Crystal record: Be3Zn2Se2Te3 (R3m)

This crystal was derived from Hg3Zn2Se2Te3 (R3m; itself made from HgTe by substitution) by replacing Hg by Be.

Method
We optimised the atoms and lattice with plane-wave r2SCAN in our DFT code, keeping the symmetry. For comparison we relaxed it with the hybrid HSE06 (our DFT code) and PBEsol (our DFT code).

Computing times, on virtual CPUs of a shared AMD EPYC server
Method | k-points | One run
r2SCAN (our DFT code) | 7×7×7 | 1.9 min on 1 CPU
PBEsol (our DFT code) | 7×7×7 | 73 s on 1 CPU
TM (VASP) | 7×7×7 | not given
PBE0 (VASP) | 4×4×4 | not given
HSE06 (our DFT code) | 4×4×4 | 91 s on 2 CPUs
One run is the wall time to compute the 10-atom cell from scratch, at fixed geometry with those k-points, plus any analysis of its bands, orbitals and charges, which differs between methods. Semilocal runs correct the energies, forces and stresses of HSE06 (our DFT code) for a coarse k-mesh, and a single run's time leaves them out.

Spin-orbit coupling is left out of the properties listed below, though the crystal holds Te. The HSE06 k-mesh is coarse, which can put its gap about 0.1 eV off.

Structure
Trigonal, R3m (No. 160, hexagonal axes), with a = 4.005 Å, c = 49.147 Å
Zn 3a (0, 0, 0.9985), 3a (0, 0, 0.5988)
Se 3a (0, 0, 0.9491), 3a (0, 0, 0.1496)
Te 3a (0, 0, 0.5452), 3a (0, 0, 0.7533), 3a (0, 0, 0.3539)
Be 3a (0, 0, 0.1950), 3a (0, 0, 0.8031), 3a (0, 0, 0.4034)

Stability
At 0 K, r2SCAN finds no imaginary vibration at the zone centre.

Properties
Band gap (eV): r2SCAN gives 1.60, HSE06 gives 1.99, PBEsol gives 1.06
Formation energy (eV/atom): r2SCAN gives −0.598, HSE06 gives −0.623, PBEsol gives −0.460
Volume per atom (Å³): r2SCAN gives 22.76, HSE06 gives 22.74, PBEsol gives 22.23
Harmonic-mean electron mass (m_e): r2SCAN gives 0.208, HSE06 gives 0.209, PBEsol gives 0.179
Harmonic-mean hole mass (m_e): r2SCAN gives 0.35, HSE06 gives 0.35, PBEsol gives 0.32
Highest TO phonon at Γ (cm⁻¹): r2SCAN gives 523, PBEsol gives 526

In r2SCAN the gap is direct; the valence edge is mainly Te p. PBE0 typically makes a semiconductor's gap 0.5 eV too wide. The hybrid PBE0 in the program VASP disagrees on the band gap, giving 2.71 eV. mBJ in the program VASP has no result, as it failed a test of convergence.